Trigonal Ga3Sc2AlN6 from first principles

Ga3Sc2AlN6 was modelled from GaAlN2 (P3m1; itself made from AlN by substitution) by replacing 66.7% of the Al by Sc in an ordered pattern.

How was it computed?
PBEsol: plane-wave DFT (Quantum ESPRESSO), gave the structure
MACE-MPA-0: machine-learned potential, relaxed for itself

Computing times, on virtual CPUs of a shared server
Method | k-points | One run
PBEsol (Quantum ESPRESSO) | 5×5×5 | 88 s on 4 CPUs
MACE-MPA-0 | n/a | under 1 s on 1 CPU
One run is the wall time to compute the 12-atom cell from scratch, at fixed geometry with those k-points, plus any analysis of its bands, orbitals and charges, which differs between methods.

Where are the atoms?
The crystal is trigonal (P31m). Its primitive cell in POSCAR format:
Ga3Sc2AlN6
1.0
0 0 5.1451
0 5.7083 0
-4.9436 -2.8542 0
N Sc Al Ga
6 2 1 3
Direct
0.9003 0 0
0.8679 0.3333 0.6667
0.9003 0.6667 0.3333
0.3788 0.0235 0.6667
0.3788 0.3333 0.3569
0.3788 0.6431 0.9765
0.4885 0 0
0.4885 0.6667 0.3333
0.496 0.3333 0.6667
0.0007 0.0073 0.6667
0.0007 0.3333 0.3406
0.0007 0.6594 0.9927

Sc has 4 N at 2.05 to 2.12 Å; Al has 4 N at 1.87 to 1.91 Å; Ga has 4 N at 1.95 to 1.99 Å.

What does the calculation predict?
Property | PBEsol | MACE-MPA-0
Band gap (eV) | 2.45 | n/a
Formation energy (eV/atom) | −1.098 | −1.037
Volume per atom (Å³) | 12.10 | 12.36
Bulk modulus (GPa) | 171 | 144
Harmonic-mean electron mass (m_e) | 0.228 | n/a
Shear modulus (GPa) | 72 | 68
Debye temperature from elasticity (K) | 567 | 551
Highest TO phonon at Γ (cm⁻¹) | 714 | 676

In PBEsol the gap is nearly direct; the valence edge is mainly N p; the conduction edge is mainly N s and Ga s.

What is known of its stability?
At 0 K, PBEsol finds no imaginary vibration at the zone centre.